Ag2CeN2 (P-3m1)

This crystal was derived from Li2CeN2 (P-3m1) by replacing Li by Ag.

How was it computed?
We optimised the atoms and lattice with plane-wave r2SCAN in VASP, keeping the symmetry. We then ran RPA@r2SCAN (VASP) on the result. For comparison we relaxed it with PBEsol (VASP) and the machine-learned potential PET-OMat-S.

Computing times, on virtual CPUs of a shared Intel Xeon server
Method | k-points | One run
r2SCAN (VASP) | 12×12×7 | 2.3 min on 2 CPUs
PBEsol (VASP) | 12×12×7 | 1.8 min on 1 CPU
r2SCAN+D4 (VASP) | 12×12×7 | 3.1 min on 2 CPUs
TM (VASP) | 12×12×7 | 79 s on 4 CPUs
HSE06 (VASP) | 12×12×6 | 28 min on 16 CPUs
RPA@r2SCAN (VASP) | n/a | 80 min on 16 CPUs
PET-OMat-S | n/a | under 1 s on 1 CPU
One run is the wall time to compute the 5-atom cell from scratch, at fixed geometry with those k-points, plus any analysis of its bands, orbitals and charges, which differs between methods. HSE06 (VASP) takes its exact exchange from every second k-point along each axis. The RPA's time for a cell covers about twenty starts of its program, on the primitive cell and several k-meshes, which count as one run.

The RPA's numerical error is about 5 meV per atom in a crystal with a clear gap and 15 in one without, or at times three times that, so it doesn't resolve smaller differences. The density of states is a broadened average over interpolated bands, and can be 20% or more from the value at the Fermi level itself.

Where are the atoms?
data_Ag2CeN2
_symmetry_space_group_name_H-M 'P-3m1'
_symmetry_Int_Tables_number 164
_cell_length_a 3.63
_cell_length_b 3.63
_cell_length_c 6.621
_cell_angle_alpha 90
_cell_angle_beta 90
_cell_angle_gamma 120
loop_
_atom_site_label
_atom_site_fract_x
_atom_site_fract_y
_atom_site_fract_z
Ag1 0.3333 0.6667 0.362
N1 0.6667 0.3333 0.1759
Ce1 0 0 0

What is known of its stability?
At 0 K, PET-OMat-S finds no imaginary vibration in a supercell of 40 atoms.

What does the calculation predict?
Property | r2SCAN | PBEsol | RPA@r2SCAN | PET-OMat-S
Formation energy (eV/atom) | −0.364 | −0.299 | −0.243 | −0.272
Volume per atom (Å³) | 15.12 | 14.60 | n/a | 15.46
Bulk modulus (GPa) | n/a | n/a | n/a | 109
Density of states at E_F (states/eV per atom) | 0.12 | 0.17 | n/a | n/a

It has no band gap in r2SCAN, and the states at the Fermi level are mainly N p, Ag d and Ce f.